Relaxed structures: HfCoSi

In HfCoSi, one Co atom in 8 was replaced by Al, Pd or Au. All runs used one cell of 24 atoms, in which the atoms and the lattice relaxed.

HfCoSi (Pnma), relaxed in BEEF-vdW (VASP):
{"group": "Pnma", "cell": {"a": 6.39, "b": 3.832, "c": 7.095}, "sites": [["Co", "4c", 0.1461, 0.75, 0.5688], ["Hf", "4c", 0.0086, 0.75, 0.1932], ["Si", "4c", 0.2197, 0.25, 0.3935]]}

Al substituting for Co in HfCoSi (Pnma), 1 in 8, relaxed in r2SCAN (our DFT code):
24
Lattice="-6.3877 3.7988 0.0382 6.3877 3.7988 -0.0382 0.0424 3.7988 -7.1423" pbc="T T T"
Al -2.172 8.547 -6.664
Co 4.171 8.547 -6.723
Si 1.829 8.547 -6.416
Si 1.746 4.748 -6.309
Hf -0.048 6.652 -5.762
Hf -0.048 10.443 -5.762
Hf -3.281 6.609 -4.856
Hf 3.107 6.687 -4.895
Si -1.391 4.748 -4.35
Si -1.381 8.547 -4.216
Co 0.955 8.547 -4.058
Co 0.904 4.748 -4.014
Co -0.874 2.857 -3.101
Co -0.874 6.64 -3.101
Si 1.414 2.853 -2.797
Si 1.414 6.644 -2.797
Hf -3.116 4.748 -2.261
Hf 3.229 4.748 -2.243
Hf 0.135 0.95 -1.374
Hf 0.055 4.748 -1.382
Si -1.755 2.784 -0.876
Si -1.755 6.713 -0.876
Co 2.316 2.829 -0.457
Co -4.072 2.869 -0.419

Al substituting for Co in HfCoSi (Pnma), 1 in 8, relaxed in PBEsol (our DFT code):
24
Lattice="-6.3547 3.7827 0.0387 6.3547 3.7827 -0.0387 0.0429 3.7827 -7.1236" pbc="T T T"
Co 4.153 8.511 -6.702
Al -2.159 8.511 -6.646
Si 1.817 8.511 -6.39
Si 1.735 4.728 -6.283
Hf -0.051 6.622 -5.756
Hf -0.051 10.4 -5.756
Hf 3.086 6.656 -4.876
Hf -3.268 6.584 -4.837
Si -1.383 4.728 -4.352
Si -1.367 8.511 -4.209
Co 0.909 4.728 -4.002
Co 0.966 8.511 -4.046
Co -0.879 2.849 -3.097
Co -0.879 6.607 -3.097
Si 1.406 2.84 -2.778
Si 1.406 6.617 -2.778
Hf -3.091 4.728 -2.263
Hf 3.216 4.728 -2.245
Hf 0.141 0.946 -1.36
Hf 0.06 4.728 -1.37
Si -1.744 2.769 -0.881
Si -1.744 6.688 -0.881
Co 2.296 2.816 -0.458
Co -4.059 2.858 -0.419

Al substituting for Co in HfCoSi (Pnma), 1 in 8, relaxed in BEEF-vdW (VASP):
24
Lattice="-6.4122 3.8173 0.0411 6.4122 3.8173 -0.0411 0.0454 3.8173 -7.2076" pbc="T T T"
Co 4.198 8.589 -6.78
Al -2.185 8.589 -6.726
Si 1.828 8.589 -6.461
Si 1.749 4.772 -6.354
Hf -0.055 6.684 -5.825
Hf -0.055 10.494 -5.825
Hf -3.3 6.642 -4.894
Hf 3.112 6.719 -4.935
Si -1.398 4.772 -4.404
Si -1.39 8.589 -4.278
Co 0.925 4.772 -4.051
Co 0.975 8.589 -4.1
Co -0.891 2.873 -3.129
Co -0.891 6.67 -3.129
Si 1.428 2.865 -2.809
Si 1.428 6.679 -2.809
Hf -3.111 4.772 -2.292
Hf 3.258 4.772 -2.273
Hf 0.144 0.954 -1.376
Hf 0.07 4.772 -1.384
Si -1.754 2.802 -0.885
Si -1.754 6.741 -0.885
Co 2.313 2.84 -0.464
Co -4.099 2.886 -0.423

Al substituting for Co in HfCoSi (Pnma), 1 in 8, relaxed in r2SCAN+rVV10 (our DFT code):
24
Lattice="-6.3703 3.7901 0.0379 6.3703 3.7901 -0.0379 0.0421 3.7901 -7.1261" pbc="T T T"
Co 4.159 8.528 -6.706
Al -2.164 8.528 -6.648
Si 1.822 8.528 -6.399
Si 1.742 4.738 -6.293
Hf -0.048 6.636 -5.751
Hf -0.048 10.42 -5.751
Hf 3.098 6.671 -4.883
Hf -3.272 6.594 -4.845
Si -1.387 4.738 -4.342
Si -1.376 8.528 -4.208
Co 0.904 4.738 -4.005
Co 0.955 8.528 -4.048
Co -0.874 2.851 -3.095
Co -0.874 6.624 -3.095
Si 1.41 2.846 -2.788
Si 1.41 6.629 -2.788
Hf -3.106 4.738 -2.257
Hf 3.221 4.738 -2.239
Hf 0.135 0.948 -1.369
Hf 0.056 4.738 -1.377
Si -1.75 2.778 -0.874
Si -1.75 6.698 -0.874
Co 2.307 2.823 -0.457
Co -4.064 2.862 -0.42

Al substituting for Co in HfCoSi (Pnma), 1 in 8, relaxed in HSE06 (our DFT code):
24
Lattice="-6.4111 3.7976 0.0416 6.4111 3.7976 -0.0416 0.0465 3.7976 -7.1189" pbc="T T T"
Co 4.169 8.545 -6.722
Al -2.177 8.545 -6.643
Si 1.846 8.545 -6.404
Si 1.751 4.747 -6.307
Hf -0.032 6.641 -5.714
Hf -0.032 10.449 -5.714
Hf 3.129 6.685 -4.882
Hf -3.282 6.607 -4.84
Si -1.412 4.747 -4.312
Si -1.401 8.545 -4.179
Co 0.866 4.747 -3.997
Co 0.909 8.545 -4.049
Co -0.84 2.851 -3.088
Co -0.84 6.643 -3.088
Si 1.434 2.849 -2.811
Si 1.434 6.645 -2.811
Hf -3.145 4.747 -2.244
Hf 3.228 4.747 -2.227
Hf 0.132 0.949 -1.395
Hf 0.054 4.747 -1.409
Si -1.761 2.781 -0.867
Si -1.761 6.713 -0.867
Co 2.351 2.838 -0.449
Co -4.06 2.859 -0.407

Pd substituting for Co in HfCoSi (Pnma), 1 in 8, relaxed in r2SCAN (our DFT code):
24
Lattice="-6.3895 3.8123 0.0156 6.3895 3.8123 -0.0156 0.0172 3.8123 -7.1179" pbc="T T T"
Co 4.12 8.578 -6.656
Pd -2.217 8.578 -6.613
Si 1.798 8.578 -6.388
Si 1.752 4.765 -6.323
Hf -0.052 6.664 -5.742
Hf -0.052 10.492 -5.742
Hf -3.272 6.607 -4.883
Hf 3.118 6.736 -4.898
Si -1.393 4.765 -4.31
Si -1.377 8.578 -4.23
Co 0.936 8.578 -4.05
Co 0.919 4.765 -4.025
Co -0.899 2.862 -3.085
Co -0.899 6.668 -3.085
Si 1.405 2.853 -2.798
Si 1.405 6.678 -2.798
Hf -3.132 4.765 -2.21
Hf 3.226 4.765 -2.201
Hf 0.097 0.953 -1.367
Hf 0.078 4.765 -1.4
Si -1.767 2.801 -0.829
Si -1.767 6.73 -0.829
Co -4.106 2.857 -0.469
Co 2.284 2.862 -0.485

Pd substituting for Co in HfCoSi (Pnma), 1 in 8, relaxed in PBEsol (our DFT code):
24
Lattice="-6.3543 3.7941 0.0175 6.3543 3.7941 -0.0175 0.0192 3.7941 -7.0976" pbc="T T T"
Pd -2.201 8.537 -6.602
Co 4.11 8.537 -6.639
Si 1.793 8.537 -6.359
Si 1.744 4.743 -6.295
Hf -0.055 6.636 -5.735
Hf -0.055 10.438 -5.735
Hf -3.256 6.585 -4.858
Hf 3.098 6.695 -4.875
Si -1.382 4.743 -4.313
Si -1.368 8.537 -4.225
Co 0.924 4.743 -4.012
Co 0.943 8.537 -4.037
Co -0.902 2.852 -3.078
Co -0.902 6.634 -3.078
Si 1.397 2.839 -2.78
Si 1.397 6.646 -2.78
Hf -3.106 4.743 -2.213
Hf 3.213 4.743 -2.207
Hf 0.102 0.949 -1.354
Hf 0.084 4.743 -1.385
Si -1.758 2.787 -0.834
Si -1.758 6.698 -0.834
Co -4.092 2.846 -0.463
Co 2.263 2.845 -0.48

Pd substituting for Co in HfCoSi (Pnma), 1 in 8, relaxed in BEEF-vdW (VASP):
24
Lattice="-6.4147 3.8295 0.0195 6.4147 3.8295 -0.0195 0.0214 3.8295 -7.1894" pbc="T T T"
Pd -2.214 8.616 -6.683
Co 4.154 8.616 -6.722
Si 1.753 4.787 -6.375
Si 1.803 8.616 -6.437
Hf -0.06 6.694 -5.809
Hf -0.06 10.538 -5.809
Hf -3.294 6.647 -4.919
Hf 3.121 6.756 -4.938
Si -1.403 4.787 -4.37
Si -1.387 8.616 -4.279
Co 0.939 4.787 -4.066
Co 0.955 8.616 -4.093
Co -0.914 2.878 -3.116
Co -0.914 6.695 -3.116
Si 1.419 2.865 -2.815
Si 1.419 6.708 -2.815
Hf -3.127 4.787 -2.241
Hf 3.252 4.787 -2.235
Hf 0.11 0.957 -1.373
Hf 0.092 4.787 -1.404
Si -1.765 2.813 -0.847
Si -1.765 6.761 -0.847
Co -4.136 2.871 -0.471
Co 2.279 2.873 -0.491

Pd substituting for Co in HfCoSi (Pnma), 1 in 8, relaxed in r2SCAN+rVV10 (our DFT code):
24
Lattice="-6.3712 3.8024 0.0161 6.3712 3.8024 -0.0161 0.0177 3.8024 -7.1022" pbc="T T T"
Pd -2.209 8.555 -6.6
Co 4.112 8.555 -6.642
Si 1.793 8.555 -6.371
Si 1.747 4.753 -6.306
Hf -0.053 6.648 -5.732
Hf -0.053 10.463 -5.732
Hf -3.263 6.592 -4.869
Hf 3.108 6.717 -4.885
Si -1.389 4.753 -4.304
Si -1.373 8.555 -4.222
Co 0.92 4.753 -4.016
Co 0.936 8.555 -4.041
Co -0.898 2.856 -3.079
Co -0.898 6.65 -3.079
Si 1.402 2.845 -2.789
Si 1.402 6.661 -2.789
Hf -3.121 4.753 -2.207
Hf 3.218 4.753 -2.199
Hf 0.099 0.951 -1.362
Hf 0.079 4.753 -1.394
Si -1.762 2.794 -0.829
Si -1.762 6.712 -0.829
Co -4.096 2.85 -0.467
Co 2.275 2.854 -0.483

Pd substituting for Co in HfCoSi (Pnma), 1 in 8, relaxed in HSE06 (our DFT code):
24
Lattice="-6.4094 3.8156 0.0102 6.4094 3.8156 -0.0102 0.0113 3.8156 -7.089" pbc="T T T"
Pd -2.24 8.585 -6.566
Co 4.083 8.585 -6.629
Si 1.785 8.585 -6.386
Si 1.744 4.77 -6.316
Hf -0.046 6.652 -5.695
Hf -0.046 10.518 -5.695
Hf -3.274 6.585 -4.897
Hf 3.135 6.77 -4.907
Si -1.415 4.77 -4.255
Si -1.382 8.585 -4.197
Co 0.884 4.77 -3.995
Co 0.893 8.585 -4.043
Co -0.869 2.856 -3.074
Co -0.869 6.683 -3.074
Si 1.415 2.85 -2.808
Si 1.415 6.689 -2.808
Hf -3.16 4.77 -2.179
Hf 3.219 4.77 -2.154
Hf 0.088 0.954 -1.379
Hf 0.058 4.77 -1.423
Si -1.763 2.805 -0.809
Si -1.763 6.734 -0.809
Co -4.083 2.852 -0.479
Co 2.326 2.871 -0.489

Au substituting for Co in HfCoSi (Pnma), 1 in 8, relaxed in r2SCAN (our DFT code):
24
Lattice="-6.4023 3.8082 0.024 6.4023 3.8082 -0.024 0.0264 3.8082 -7.1546" pbc="T T T"
Co 4.138 8.568 -6.712
Au -2.192 8.568 -6.638
Si 1.809 8.568 -6.422
Si 1.729 4.76 -6.328
Hf -0.054 6.656 -5.777
Hf -0.054 10.481 -5.777
Hf -3.292 6.585 -4.877
Hf 3.111 6.744 -4.901
Si -1.397 4.76 -4.346
Si -1.368 8.568 -4.201
Co 0.939 8.568 -4.071
Co 0.919 4.76 -4.035
Co -0.89 2.867 -3.109
Co -0.89 6.654 -3.109
Si 1.412 2.846 -2.808
Si 1.412 6.675 -2.808
Hf -3.126 4.76 -2.247
Hf 3.222 4.76 -2.234
Hf 0.127 0.952 -1.361
Hf 0.091 4.76 -1.406
Si -1.758 2.769 -0.878
Si -1.758 6.752 -0.878
Co -4.108 2.856 -0.454
Co 2.294 2.856 -0.478

Au substituting for Co in HfCoSi (Pnma), 1 in 8, relaxed in PBEsol (our DFT code):
24
Lattice="-6.3672 3.7912 0.0259 6.3672 3.7912 -0.0259 0.0285 3.7912 -7.1339" pbc="T T T"
Co 4.127 8.53 -6.694
Au -2.178 8.53 -6.626
Si 1.804 8.53 -6.394
Si 1.719 4.739 -6.3
Hf -0.057 6.631 -5.77
Hf -0.057 10.429 -5.77
Hf -3.275 6.566 -4.853
Hf 3.092 6.703 -4.879
Si -1.387 4.739 -4.35
Si -1.358 8.53 -4.194
Co 0.949 8.53 -4.057
Co 0.923 4.739 -4.022
Co -0.893 2.858 -3.103
Co -0.893 6.62 -3.103
Si 1.403 2.833 -2.79
Si 1.403 6.645 -2.79
Hf -3.1 4.739 -2.248
Hf 3.208 4.739 -2.238
Hf 0.096 4.739 -1.391
Hf 0.132 0.948 -1.349
Si -1.748 2.755 -0.882
Si -1.748 6.723 -0.882
Co 2.275 2.84 -0.475
Co -4.092 2.847 -0.449

Au substituting for Co in HfCoSi (Pnma), 1 in 8, relaxed in BEEF-vdW (VASP):
24
Lattice="-6.4286 3.8271 0.0288 6.4286 3.8271 -0.0288 0.0316 3.8271 -7.2256" pbc="T T T"
Co 4.173 8.611 -6.777
Au -2.19 8.611 -6.706
Si 1.814 8.611 -6.47
Si 1.731 4.784 -6.382
Hf -0.06 6.688 -5.842
Hf -0.06 10.534 -5.842
Hf -3.313 6.63 -4.913
Hf 3.116 6.765 -4.942
Si -1.408 4.784 -4.406
Si -1.376 8.611 -4.249
Co 0.939 4.784 -4.076
Co 0.961 8.611 -4.114
Co -0.904 2.886 -3.141
Co -0.904 6.682 -3.141
Si 1.426 2.86 -2.824
Si 1.426 6.708 -2.824
Hf -3.121 4.784 -2.276
Hf 3.248 4.784 -2.268
Hf 0.139 0.957 -1.369
Hf 0.106 4.784 -1.41
Si -1.756 2.783 -0.895
Si -1.756 6.785 -0.895
Co -4.139 2.871 -0.458
Co 2.289 2.87 -0.486

Au substituting for Co in HfCoSi (Pnma), 1 in 8, relaxed in r2SCAN+rVV10 (our DFT code):
24
Lattice="-6.3838 3.7987 0.0246 6.3838 3.7987 -0.0246 0.0271 3.7987 -7.1377" pbc="T T T"
Co 4.129 8.547 -6.696
Au -2.186 8.547 -6.624
Si 1.805 8.547 -6.405
Si 1.723 4.748 -6.311
Hf -0.054 6.641 -5.766
Hf -0.054 10.453 -5.766
Hf -3.282 6.572 -4.863
Hf 3.102 6.724 -4.887
Si -1.392 4.748 -4.34
Si -1.365 8.547 -4.193
Co 0.939 8.547 -4.06
Co 0.919 4.748 -4.026
Co -0.889 2.861 -3.103
Co -0.889 6.636 -3.103
Si 1.408 2.839 -2.799
Si 1.408 6.658 -2.799
Hf -3.115 4.748 -2.243
Hf 3.214 4.748 -2.232
Hf 0.127 0.95 -1.356
Hf 0.092 4.748 -1.399
Si -1.752 2.762 -0.878
Si -1.752 6.735 -0.878
Co 2.286 2.848 -0.477
Co -4.097 2.85 -0.452

Au substituting for Co in HfCoSi (Pnma), 1 in 8, relaxed in HSE06 (our DFT code):
24
Lattice="-6.4211 3.8093 0.0202 6.4211 3.8093 -0.0202 0.0224 3.8093 -7.1299" pbc="T T T"
Co 4.106 8.571 -6.686
Au -2.212 8.571 -6.607
Si 1.804 8.571 -6.426
Si 1.72 4.762 -6.318
Hf -0.05 6.65 -5.736
Hf -0.05 10.492 -5.736
Hf -3.294 6.563 -4.886
Hf 3.127 6.769 -4.906
Si -1.412 4.762 -4.295
Si -1.377 8.571 -4.178
Co 0.896 8.571 -4.061
Co 0.887 4.762 -4.01
Co -0.863 2.858 -3.1
Co -0.863 6.665 -3.1
Si 1.423 2.842 -2.819
Si 1.423 6.681 -2.819
Hf -3.154 4.762 -2.22
Hf 3.22 4.762 -2.198
Hf 0.123 0.952 -1.367
Hf 0.073 4.762 -1.431
Si -1.754 2.765 -0.863
Si -1.754 6.758 -0.863
Co -4.085 2.852 -0.457
Co 2.336 2.862 -0.477
